Relaxed structures: LiCoF4

Films of LiCoF4 with (010) faces were cut to different thicknesses. Each has the bulk's composition, and bare surfaces. The in-plane lattice was held at the bulk's, and all atoms relaxed.

The (010) surface of LiCoF4 (P21/c), 4.8 Å film, spin-polarized, not the ground state, relaxed in PBE (VASP):
12
Lattice="5.6174 -0.0001 0 -2.2719 5.0139 0 0 0 17.2635" pbc="T T F"
F 0.419 3.541 6.448
F 4.386 0.825 6.532
Li -0.825 2.41 7.434
Co 0.762 4.978 7.472
F 2.465 1.581 8.121
F -1.116 4.214 8.319
F 1.693 4.214 8.945
F -0.344 1.581 9.143
Li 1.984 2.41 9.83
Co -2.046 4.978 9.791
F 1.578 0.825 10.732
F 3.228 3.541 10.816

The (010) surface of LiCoF4 (P21/c), 7.2 Å film, spin-polarized, not the ground state, relaxed in PBE (VASP):
18
Lattice="5.6174 -0.0001 0 -2.2719 5.0139 0 0 0 19.6518" pbc="T T F"
F 4.308 0.976 6.533
F 0.301 3.658 6.585
Co 2.951 0.142 7.481
Li -0.989 2.525 7.632
F 2.579 1.78 8.212
F -1.189 4.43 8.423
F 1.771 4.447 8.943
F -0.047 1.707 9.109
Co 0 0 9.826
Li 1.673 2.507 9.826
F 3.392 3.307 10.543
F 1.574 0.566 10.709
F 4.534 0.584 11.228
F 0.767 3.234 11.44
Li 4.335 2.488 12.02
Co 0.394 4.872 12.171
F 3.044 1.356 13.067
F -0.963 4.038 13.118

The (010) surface of LiCoF4 (P21/c), 9.6 Å film, spin-polarized, not the ground state, relaxed in PBE (VASP):
24
Lattice="5.6174 -0.0001 0 -2.2719 5.0139 0 0 0 22.04" pbc="T T F"
F 0.373 3.626 6.401
F 4.345 0.872 6.511
Li -0.875 2.468 7.429
Co 2.977 0.028 7.455
F 2.527 1.649 8.157
F -1.094 4.264 8.32
F 1.706 4.263 8.896
F -0.085 1.596 9.022
Co -2.18 4.942 9.802
Li 1.675 2.441 9.861
F 3.384 3.294 10.631
F 1.701 0.639 10.722
F 4.51 0.639 11.318
F 0.575 3.294 11.409
Li 4.484 2.441 12.179
Co 0.629 4.942 12.238
F 2.723 1.596 13.018
F -1.103 4.263 13.144
F 1.715 4.264 13.72
F -0.282 1.649 13.883
Co 0.168 0.028 14.585
Li 1.934 2.468 14.611
F 1.537 0.872 15.529
F 3.182 3.626 15.639
